Relaxed structures: Co2PtNi2

Biaxial strain was applied to Co2PtNi2 in the (11-20) plane. Positive strain is tensile. The atoms and the rest of the lattice relaxed, so that the only stress is the imposed one.

Co2PtNi2 (R3m), +1.2% biaxial strain in the (11-20) plane, spin-polarized, relaxed in PBEsol:
{"group": "Cm", "cell": {"a": 4.502, "b": 2.549, "c": 10.414, "beta": 98.28}, "sites": [["Co", "2a", 0.3939, 0, 0.1844], ["Co", "2a", 0.4987, 0.5, 0.9976], ["Ni", "2a", 0.1025, 0.5, 0.805], ["Ni", "2a", 0.2058, 0, 0.6138], ["Pt", "2a", 0.299, 0.5, 0.3992]]}

Co2PtNi2 (R3m), +2.4% biaxial strain in the (11-20) plane, spin-polarized, relaxed in PBEsol:
{"group": "Cm", "cell": {"a": 4.555, "b": 2.533, "c": 10.538, "beta": 98.28}, "sites": [["Co", "2a", 0.3929, 0, 0.1844], ["Co", "2a", 0.4986, 0.5, 0.9978], ["Ni", "2a", 0.1034, 0.5, 0.8051], ["Ni", "2a", 0.2071, 0, 0.6137], ["Pt", "2a", 0.2981, 0.5, 0.3991]]}

Co2PtNi2 (R3m), +3.6% biaxial strain in the (11-20) plane, spin-polarized, relaxed in PBEsol:
{"group": "Cm", "cell": {"a": 4.609, "b": 2.519, "c": 10.661, "beta": 98.28}, "sites": [["Co", "2a", 0.3918, 0, 0.1843], ["Co", "2a", 0.4983, 0.5, 0.998], ["Ni", "2a", 0.1043, 0.5, 0.8051], ["Ni", "2a", 0.2085, 0, 0.6136], ["Pt", "2a", 0.2971, 0.5, 0.3989]]}

Co2PtNi2 (R3m), +3.6% biaxial strain in the (11-20) plane, other dimensions held, spin-polarized, relaxed in PBEsol:
{"group": "Cm", "cell": {"a": 4.609, "b": 2.568, "c": 10.661, "beta": 98.28}, "sites": [["Co", "2a", 0.0013, 0, 0.0017], ["Co", "2a", 0.1068, 0.5, 0.8156], ["Ni", "2a", 0.2932, 0.5, 0.3866], ["Ni", "2a", 0.3967, 0, 0.195], ["Pt", "2a", 0.2019, 0, 0.6012]]}
